Relaxed structures: Sn2Hg3Se2Te3

In Sn2Hg3Se2Te3, every Sn atom was replaced by Mn, Pt or Pb. Each began in the structure of Sn2Hg3Se2Te3, and the atoms and the lattice relaxed within its symmetry.

Mn2Hg3Se2Te3 (C2/m), spin-polarized, unstable to distortion according to a learned potential, relaxed in PBEsol (VASP):
{"group": "C2/m", "cell": {"a": 16.98, "b": 3.422, "c": 9.249, "beta": 118.26}, "sites": [["Hg", "2b", 0, 0.5, 0], ["Hg", "4i", 0.0854, 0, 0.8665], ["Mn", "4i", 0.1782, 0.5, 0.5929], ["Se", "4i", 0.2224, 0, 0.7985], ["Te", "2d", 0, 0.5, 0.5], ["Te", "4i", 0.1542, 0, 0.3577]]}

Pt2Hg3Se2Te3 (C2/m), unstable to distortion according to a learned potential, relaxed in PBEsol (VASP):
{"group": "C2/m", "cell": {"a": 14.306, "b": 3.859, "c": 9.978, "beta": 121.82}, "sites": [["Hg", "2b", 0, 0.5, 0], ["Hg", "4i", 0.1095, 0, 0.3888], ["Pt", "4i", 0.198, 0.5, 0.7948], ["Se", "4i", 0.2252, 0.5, 0.2897], ["Te", "2d", 0, 0.5, 0.5], ["Te", "4i", 0.1248, 0, 0.8992]]}

Pb2Hg3Se2Te3 (C2/m), unstable to distortion according to a learned potential, relaxed in PBEsol (VASP):
{"group": "C2/m", "cell": {"a": 14.095, "b": 4.291, "c": 10.427, "beta": 118.43}, "sites": [["Hg", "2b", 0, 0.5, 0], ["Hg", "4i", 0.1093, 0, 0.4157], ["Pb", "4i", 0.2151, 0.5, 0.7969], ["Se", "4i", 0.1986, 0.5, 0.3142], ["Te", "2d", 0, 0.5, 0.5], ["Te", "4i", 0.0854, 0, 0.8878]]}
